Relaxed structures: VW

The outermost plane of V on both faces of a (100) film of VW was replaced by Ti, Zr or Ta. The film has 10 atoms in its cell. They relaxed, at the in-plane lattice that an earlier step gave it.

A (100) film of VW, about 8 Å thick, spin-polarized, relaxed in PBEsol:
10
Lattice="4.2504 0 0 0 4.4007 0 0 0 19.1362" pbc="T T F"
W 2.125 0 6.641
V 0 2.2 6.633
V 0 0 7.999
W 2.125 2.2 8.012
W 2.125 0 9.568
V 0 2.2 9.568
V 0 0 11.137
W 2.125 2.2 11.125
W 2.125 0 12.495
V 0 2.2 12.504

A (100) film of VW, about 8 Å thick, with Ti for the outermost V, relaxed in PBEsol:
10
Lattice="4.2504 0 0 0 4.4007 0 0 0 18.8703" pbc="T T F"
Ti 0 2.2 6.307
W 2.125 0 6.517
V 0 0 7.881
W 2.125 2.2 7.874
W 2.125 0 9.435
V 0 2.2 9.435
V 0 0 10.99
W 2.125 2.2 10.996
W 2.125 0 12.353
Ti 0 2.2 12.563

A (100) film of VW, about 8 Å thick, with Zr for the outermost V, relaxed in PBEsol:
10
Lattice="4.2504 0 0 0 4.4007 0 0 0 18.8703" pbc="T T F"
Zr 0 2.2 6.005
W 2.125 0 6.475
V 0 0 7.895
W 2.125 2.2 7.874
W 2.125 0 9.435
V 0 2.2 9.435
V 0 0 10.975
W 2.125 2.2 10.997
W 2.125 0 12.396
Zr 0 2.2 12.866

A (100) film of VW, about 8 Å thick, with Ta for the outermost V, relaxed in PBEsol:
10
Lattice="4.2504 0 0 0 4.4007 0 0 0 18.8703" pbc="T T F"
Ta 0 2.2 6.274
W 2.125 0 6.504
V 0 0 7.87
W 2.125 2.2 7.878
W 2.125 0 9.435
V 0 2.2 9.435
V 0 0 11
W 2.125 2.2 10.993
W 2.125 0 12.366
Ta 0 2.2 12.597
